Li6BiSbO8 (P2)

This crystal was built from Na6BiSbO8 (P2; itself made from Li3SbO4 by substitution) by replacing Na by Li.

VASP relaxed the cell in PBEsol, with PBE PAW potentials (Li_sv, O, Sb, Bi_d), a 520 eV cutoff, Gaussian smearing of 0.1 eV. A copy was also relaxed with the machine-learned potential MACE-MPA-0.

Computing times, on virtual CPUs of a shared server
Method | k-points | One run
PBEsol (VASP) | 6×5×7 | 4 min on 4 CPUs
MACE-MPA-0 | n/a | under 1 s on 1 CPU
One run is the wall time to compute the 16-atom cell from scratch, at fixed geometry with those k-points, plus any analysis of its bands, orbitals and charges, which differs between methods.

Spin-orbit coupling is left out of the properties listed below, though the crystal holds Bi.

data_Li6BiSbO8
_symmetry_space_group_name_H-M 'P2'
_symmetry_Int_Tables_number 3
_cell_length_a 5.156
_cell_length_b 6.189
_cell_length_c 5.205
_cell_angle_alpha 90
_cell_angle_beta 108.26
_cell_angle_gamma 90
loop_
_atom_site_label
_atom_site_fract_x
_atom_site_fract_y
_atom_site_fract_z
O1 0.2323 0.9071 0.7311
O2 0.2421 0.365 0.7287
O3 0.256 0.6291 0.2348
O4 0.2298 0.1158 0.2504
Li1 0.5 0.5586 0
Li2 0.5 0.4144 0.5
Li3 0 0.3837 0
Li4 0 0.6073 0.5
Li5 0.5 0.8486 0.5
Li6 0.5 0.1491 0
Sb1 0 0.1495 0.5
Bi1 0 0.8547 0

Property | Method and value
Band gap (eV) | PBEsol gives 1.98
Formation energy (eV/atom) | PBEsol gives −1.790, MACE-MPA-0 gives −1.839
Volume per atom (Å³) | PBEsol gives 9.86, MACE-MPA-0 gives 10.30
Bulk modulus (GPa) | MACE-MPA-0 gives 84

In PBEsol the gap is nearly direct; the valence edge is mainly O p; the conduction edge is mainly O p and Bi s. Local-orbital PBE in the program SIESTA disagrees on the band gap, giving 1.45 eV.

At 0 K, MACE-MPA-0 finds no imaginary vibration in a supercell of 64 atoms.